CsSrBr2Cl (Pm)

This crystal was built from CsSrI3 (Cm) by replacing I by Cl, then replacing 66.7% of the Cl by Br in an ordered pattern.

Method
The geometry is from PBEsol (GPAW, 450 eV cutoff) under symmetry constraints. Single-point runs followed with the hybrid HSE06 (VASP). Values from the machine-learned potential PET-MAD-S 1.6 follow a separate relaxation.

Computing times, on virtual CPUs of a shared Intel Xeon server
Method | k-points | One run
PBEsol (GPAW) | 4×4×4 | 68 s on 2 CPUs
LAK (VASP) | 4×4×4 | not given
HSE06 (VASP) | 3×3×3 | not given
PET-MAD-S 1.6 | n/a | under 1 s on 1 CPU
One run is the wall time to compute the 5-atom cell from scratch, at fixed geometry with those k-points, plus any analysis of its bands, orbitals and charges, which differs between methods.

A machine-learned potential finds that this structure, once disturbed, distorts and gains at least 16 meV per atom. The relaxed crystal lies within 0.1 Å of the higher symmetry Pmm2. In a test of crystals so near a higher symmetry, about one in twenty had stopped over 1 meV per atom short of its minimum. The formation energy's elemental references include the Br2 molecule.

Structure
The crystal is monoclinic (Pm). Its primitive cell in extended XYZ format, in Å:
5
Lattice="4.1901 4.1904 0.0017 3.9345 -3.9342 0.0165 0.0374 0.0124 -5.9694" pbc="T T T"
Sr 4.088 0.135 -3.053
Br 1.994 -1.959 -3.066
Br 4.093 0.153 -0.091
Cl 2.125 2.106 -3.418
Cs 4.2 4.172 -5.631

Stability
At 0 K, PBEsol finds no imaginary vibration at the zone centre, though PET-MAD-S 1.6 finds it unstable, with imaginary vibration in a supercell of 40 atoms (down to 38i cm⁻¹).

Properties
Property | Method and value
Band gap (eV) | PBEsol gives 4.38, HSE06 gives 5.67
Formation energy (eV/atom) | PBEsol gives −2.212, PET-MAD-S 1.6 gives −2.476
Volume per atom (Å³) | PBEsol gives 39.36, PET-MAD-S 1.6 gives 40.53
Bulk modulus (GPa) | PBEsol gives 17, PET-MAD-S 1.6 gives 17
Harmonic-mean electron mass (m_e) | PBEsol gives 0.372

In PBEsol the gap is indirect; the valence edge is mainly Br p; the conduction edge is mainly Br s and Cs s. G0W0@PBE in the program ABINIT has no result, as it failed a test of convergence.